Monoclinic Mn3FeP8 from first principles

The starting structure is that of Fe3NiSb8 (P2/m), with the Fe on one of its sites replaced by Mn, Ni replaced by Mn, and Sb replaced by P.

Method
VASP relaxed the atoms and the lattice in PBE, with PBE PAW potentials (P, Mn_pv, Fe_pv), a 520 eV cutoff, Gaussian smearing of 0.1 eV and 5×10×2 k-points along the computed cell's own vectors. The spins are collinear and spin–orbit coupling is left out, so no moment has an orbital part. An atom's moment is the part within a sphere round it, so the atoms' moments needn't add up to the cell's. In a test, such moments on V to Ni lay typically 0.2 to 0.4 μB from measured ordered moments. In a test, a search of spin orders like the one below ended with antiparallel spins for three in four known antiferromagnets, and with parallel ones for seven in eight ferromagnets.

Computing times, on virtual CPUs of a shared Intel Xeon server
Method | k-points | Work | Runs | Total CPU time
PBE (VASP) | 5×10×2 | 1 cell of 12 atoms, relaxed | 6 | 3.5 h
A total includes any relaxation, mostly from another method's geometry, and further runs for band edges, spin states, other properties or references, whose cells and meshes can differ.

The PBE formation energy is against the pure elements, each relaxed by the same method, and has no fitted corrections. In a test on known compounds, such values lay typically 0.05 eV per atom from measured enthalpies, and over 0.18 in one case of ten. It doesn't show whether the crystal is stable against other compounds.

Structure
The crystal is monoclinic, P2/m (No. 10), with a = 5.049 Å, b = 2.722 Å, c = 11.507 Å, β = 90.1°. These and the sites are of the conventional cell, and the computed one has 12 atoms.

Element | Site | Position | Spin moment in PBE (μB)
P | 2n | 0.6744, 1/2, 0.0631 | 0.00
P | 2n | 0.3284, 1/2, 0.4357 | −0.03
P | 2m | 0.1660, 0, 0.1831 | −0.02
P | 2m | 0.1741, 0, 0.6872 | −0.03
Mn | 2n | 0.4973, 1/2, 0.2475 | 1.04
Mn | 1c | 0, 0, 1/2 | 1.02
Fe | 1a | 0, 0, 0 | −0.02

Results
Property | Method and value
Net spin moment of the 12-atom cell | PBE gives 3.00 μB
Formation energy | PBE gives −0.475 eV/atom
Volume | PBE gives 13.18 Å³ per atom

In PBE the state given has parallel spins, and no gap or one of under 0.1 eV. Its spins started with sizes of 4 μB on Mn and 3 μB on Fe. The crystal was first relaxed from a start with parallel spins, and two other patterns of signs were then tried at that geometry. The first state is the one given. The nearest other had antiparallel spins that cancel, and lay 14 meV per atom of Mn above it. An order that wasn't tried may lie lower. The relaxation kept the symmetry of the atoms and their starting spins. Any distortions of under 0.02 Å were then averaged out.